Hf2TiSSe5 (P3m1)

The starting structure is that of HfSe2 (P-3m1), with 1/3 of the Hf replaced by Ti and 1/6 of the Se replaced by S in one ordered arrangement.

Method
HSE06+D3: hybrid DFT (VASP), gave the structure
r2SCAN+D3(BJ): meta-GGA DFT (VASP), relaxed for itself
LDA+SOC: plane-wave DFT (GPAW), at the HSE06+D3 geometry
r2SCAN: meta-GGA DFT (VASP), at the HSE06+D3 geometry

Computing times, on virtual CPUs of a shared Intel Xeon server
Method | k-points | One run
HSE06+D3 (VASP) | 4×4×1 | not given
r2SCAN+D3(BJ) (VASP) | 10×10×2 | not given
LDA+SOC (GPAW) | 10×10×2 | 3.7 min on 4 CPUs
r2SCAN (VASP) | 10×10×2 | not given
One run is the wall time to compute the 9-atom cell from scratch, at fixed geometry with those k-points, plus any analysis of its bands, orbitals and charges, which differs between methods. Semilocal runs correct the energies, forces and stresses of HSE06+D3 (VASP) for a coarse k-mesh, and a single run's time leaves them out.

The formation energy's elemental references include the S8 molecule. HSE06+D3 (VASP): In tests on layered crystals, this functional mostly had a layer's own lattice within 1%, but put the layers 2 to 3% too far apart. The HSE06+D3 k-mesh is coarse, which can put its gap about 0.05 eV off. The density of states is a broadened average over interpolated bands, and can be 20% or more from the value at the Fermi level itself.

Structure
data_Hf2TiSSe5
_symmetry_space_group_name_H-M 'P3m1'
_symmetry_Int_Tables_number 156
_cell_length_a 3.659
_cell_length_b 3.659
_cell_length_c 18.665
_cell_angle_alpha 90
_cell_angle_beta 90
_cell_angle_gamma 120
loop_
_atom_site_label
_atom_site_fract_x
_atom_site_fract_y
_atom_site_fract_z
S1 0 0 0.9173
Ti1 0.3333 0.6667 0.669
Se1 0 0 0.2502
Se2 0.6667 0.3333 0.0781
Se3 0 0 0.5908
Se4 0.6667 0.3333 0.4204
Se5 0.6667 0.3333 0.7471
Hf1 0.3333 0.6667 0.9919
Hf2 0.3333 0.6667 0.3353

Properties
Property | Method and value
Band gap (eV) | HSE06+D3 gives 0.58, r2SCAN+D3(BJ) gives 0.18, LDA+SOC gives 0.00, r2SCAN gives 0.19
Formation energy (eV/atom) | r2SCAN+D3(BJ) gives −1.521
Volume per atom (Å³) | HSE06+D3 gives 24.05, r2SCAN+D3(BJ) gives 23.57
Density of states at E_F (states/eV per atom) | LDA+SOC gives 0.16

In HSE06+D3 the valence edge is mainly Se p.